Relaxed structures: Ba2Pt6GeAs

In Ba2Pt6GeAs, one As atom in 4 was replaced by P or Pb. All runs used one cell of 40 atoms, in which the atoms and the lattice relaxed.

Ba2Pt6GeAs (R-3m), relaxed in r2SCAN+rVV10:
{"group": "R-3m", "cell": {"a": 6.686, "c": 16.615}, "sites": [["As", "3b", 0, 0, 0.5], ["Ba", "6c", 0, 0, 0.2897], ["Ge", "3a", 0, 0, 0], ["Pt", "18h", 0.0619, 0.531, 0.7828]]}

Ba2Pt6GeAs (R-3m), relaxed in HSE06:
{"group": "R-3m", "cell": {"a": 6.706, "c": 16.689}, "sites": [["As", "3b", 0, 0, 0.5], ["Ba", "6c", 0, 0, 0.2874], ["Ge", "3a", 0, 0, 0], ["Pt", "18h", 0.0608, 0.5304, 0.782]]}

P substituting for As in Ba2Pt6GeAs (R-3m), 1 in 4, relaxed in r2SCAN:
{"group": "R-3m", "cell": {"a": 13.348, "c": 16.755}, "sites": [["As", "9d", 0, 0.5, 0.5], ["Ba", "6c", 0, 0, 0.2895], ["Ba", "18h", 0.0007, 0.5004, 0.2892], ["Ge", "3a", 0, 0, 0], ["Ge", "9e", 0, 0.5, 0], ["P", "3b", 0, 0, 0.5], ["Pt", "18h", 0.068, 0.136, 0.884], ["Pt", "18h", 0.0957, 0.1914, 0.4489], ["Pt", "36i", 0.0322, 0.2681, 0.2174]]}

P substituting for As in Ba2Pt6GeAs (R-3m), 1 in 4, relaxed in PBEsol:
{"group": "R-3m", "cell": {"a": 13.283, "c": 16.582}, "sites": [["As", "9d", 0, 0.5, 0.5], ["Ba", "6c", 0, 0, 0.2905], ["Ba", "18h", 0.0007, 0.5004, 0.29], ["Ge", "3a", 0, 0, 0], ["Ge", "9e", 0, 0.5, 0], ["P", "3b", 0, 0, 0.5], ["Pt", "18h", 0.0677, 0.1355, 0.8827], ["Pt", "18h", 0.096, 0.192, 0.4498], ["Pt", "36i", 0.0327, 0.2683, 0.2162]]}

P substituting for As in Ba2Pt6GeAs (R-3m), 1 in 4, relaxed in r2SCAN+rVV10:
{"group": "R-3m", "cell": {"a": 13.293, "c": 16.665}, "sites": [["As", "9d", 0, 0.5, 0.5], ["Ba", "6c", 0, 0, 0.29], ["Ba", "18h", 0.0007, 0.5003, 0.2898], ["Ge", "3a", 0, 0, 0], ["Ge", "9e", 0, 0.5, 0], ["P", "3b", 0, 0, 0.5], ["Pt", "18h", 0.068, 0.136, 0.8839], ["Pt", "18h", 0.0958, 0.1915, 0.4489], ["Pt", "36i", 0.0322, 0.268, 0.2173]]}

P substituting for As in Ba2Pt6GeAs (R-3m), 1 in 4, relaxed in HSE06:
{"group": "R-3m", "cell": {"a": 13.333, "c": 16.737}, "sites": [["As", "9d", 0, 0.5, 0.5], ["Ba", "6c", 0, 0, 0.2878], ["Ba", "18h", 0.0007, 0.5003, 0.2875], ["Ge", "3a", 0, 0, 0], ["Ge", "9e", 0, 0.5, 0], ["P", "3b", 0, 0, 0.5], ["Pt", "18h", 0.0683, 0.1366, 0.8847], ["Pt", "18h", 0.0954, 0.1908, 0.4482], ["Pt", "36i", 0.0317, 0.2677, 0.2181]]}

Pb substituting for As in Ba2Pt6GeAs (R-3m), 1 in 4, relaxed in r2SCAN:
{"group": "R-3m", "cell": {"a": 13.581, "c": 16.707}, "sites": [["As", "9d", 0, 0.5, 0.5], ["Ba", "6c", 0, 0, 0.2856], ["Ba", "18h", 0.0013, 0.5007, 0.7117], ["Ge", "3a", 0, 0, 0], ["Ge", "9e", 0, 0.5, 0], ["Pb", "3b", 0, 0, 0.5], ["Pt", "18h", 0.0676, 0.1352, 0.8847], ["Pt", "18h", 0.1052, 0.2104, 0.4505], ["Pt", "36i", 0.0277, 0.259, 0.2181]]}

Pb substituting for As in Ba2Pt6GeAs (R-3m), 1 in 4, relaxed in PBEsol:
{"group": "R-3m", "cell": {"a": 13.532, "c": 16.483}, "sites": [["As", "9d", 0, 0.5, 0.5], ["Ba", "6c", 0, 0, 0.286], ["Ba", "18h", 0.0016, 0.5008, 0.7102], ["Ge", "3a", 0, 0, 0], ["Ge", "9e", 0, 0.5, 0], ["Pb", "3b", 0, 0, 0.5], ["Pt", "18h", 0.0673, 0.1346, 0.8833], ["Pt", "18h", 0.1054, 0.2108, 0.4527], ["Pt", "36i", 0.0285, 0.2598, 0.2164]]}

Pb substituting for As in Ba2Pt6GeAs (R-3m), 1 in 4, relaxed in r2SCAN+rVV10:
{"group": "R-3m", "cell": {"a": 13.525, "c": 16.606}, "sites": [["As", "9d", 0, 0.5, 0.5], ["Ba", "6c", 0, 0, 0.2863], ["Ba", "18h", 0.0014, 0.5007, 0.7109], ["Ge", "3a", 0, 0, 0], ["Ge", "9e", 0, 0.5, 0], ["Pb", "3b", 0, 0, 0.5], ["Pt", "18h", 0.0676, 0.1352, 0.8845], ["Pt", "18h", 0.1051, 0.2102, 0.4508], ["Pt", "36i", 0.0278, 0.2592, 0.2179]]}

Pb substituting for As in Ba2Pt6GeAs (R-3m), 1 in 4, relaxed in HSE06:
{"group": "R-3m", "cell": {"a": 13.562, "c": 16.72}, "sites": [["As", "9d", 0, 0.5, 0.5], ["Ba", "6c", 0, 0, 0.284], ["Ba", "18h", 0.0015, 0.5008, 0.7136], ["Ge", "3a", 0, 0, 0], ["Ge", "9e", 0, 0.5, 0], ["Pb", "3b", 0, 0, 0.5], ["Pt", "18h", 0.0679, 0.1357, 0.8855], ["Pt", "18h", 0.1051, 0.2101, 0.4497], ["Pt", "36i", 0.027, 0.2584, 0.219]]}
